Computed properties of Al4TeS3 (Cm)

This crystal was derived from BSe (C2/m) by replacing Se by Te, then replacing B by Al, then replacing 75% of the Te by S in an ordered pattern.

We optimised the atoms and lattice with plane-wave r2SCAN+D3(BJ) in our DFT code, keeping the symmetry. For comparison we relaxed it with the hybrid HSE06+D3(BJ) (our DFT code) and rVV10 (our DFT code).

Computing times, on virtual CPUs of a shared AMD EPYC server
Method | k-points | One run
r2SCAN+D3(BJ) (our DFT code) | 6×6×6 | 1.7 min on 1 CPU
rVV10 (our DFT code) | 6×6×6 | 66 s on 1 CPU
r2SCAN+D3(BJ)-ATM (our DFT code) | 6×6×6 | 44 s on 1 CPU
TASK (GPAW) | 6×6×6 | not given
HSE06+D3(BJ) (our DFT code) | 4×4×4 | 2.1 min on 1 CPU
One run is the wall time to compute the 8-atom cell from scratch, at fixed geometry with those k-points, plus any analysis of its bands, orbitals and charges, which differs between methods. Semilocal runs correct the energies, forces and stresses of HSE06+D3(BJ) (our DFT code) for a coarse k-mesh, and a single run's time leaves them out.

Spin-orbit coupling is left out of the properties listed below, though the crystal holds Te. The formation energy's elemental references include the S8 molecule. HSE06+D3(BJ) (our DFT code): In tests on layered crystals, this functional made a layer's own lattice about 1% too small, and put the layers about 3% too close. The HSE06+D3(BJ) k-mesh is coarse, which can put its gap about 0.05 eV off.

The crystal is monoclinic, Cm (No. 8), with a = 17.693 Å, b = 3.713 Å, c = 6.370 Å, β = 110.5°. Its sites are Al 2a (0.0739, 0, 0.083), 2a (0.5740, 0, 0.565), 2a (0.9192, 0, 0.919), 2a (0.4191, 0, 0.420); S 2a (0.8597, 0, 0.528), 2a (0.3602, 0, 0.027), 2a (0.1327, 0, 0.465); Te 2a (0.6611, 0, 0.993).

Property | r2SCAN+D3(BJ) | HSE06+D3(BJ) | rVV10
Band gap (eV) | 1.66 | 1.82 | 1.35
Formation energy (eV/atom) | −0.852 | −0.831 | −0.818
Volume per atom (Å³) | 24.49 | 23.30 | 25.04
Bulk modulus (GPa) | n/a | 35 | 30
Harmonic-mean hole mass (m_e) | n/a | n/a | 0.50
Shear modulus (GPa) | n/a | 19 | 15

In r2SCAN+D3(BJ) the gap is nearly direct in this ordered cell; the valence edge is mainly S p, Te p and Al p; the conduction edge is mainly Al p. RPA@r2SCAN in the program VASP has no result, as it didn't converge within the allowed steps. The cohesive energies that follow leave out zero-point motion and spin-orbit coupling. Auxiliary-field quantum Monte Carlo (AFQMC, in our DFT code with VASP) gives a cohesive energy of 4.11 ± 0.07 eV/atom at the r2SCAN+D3(BJ) geometry, while PBEsol gives 4.20, r2SCAN gives 4.02, Hartree-Fock gives 2.64 and the RPA on Hartree-Fock's orbitals gives 3.78.

At 0 K, r2SCAN+D3(BJ) finds no imaginary vibration at the zone centre. Its r2SCAN+D3(BJ) energy of mixing from AlTe and AlS in the P-3m1 structure is +46 meV/atom.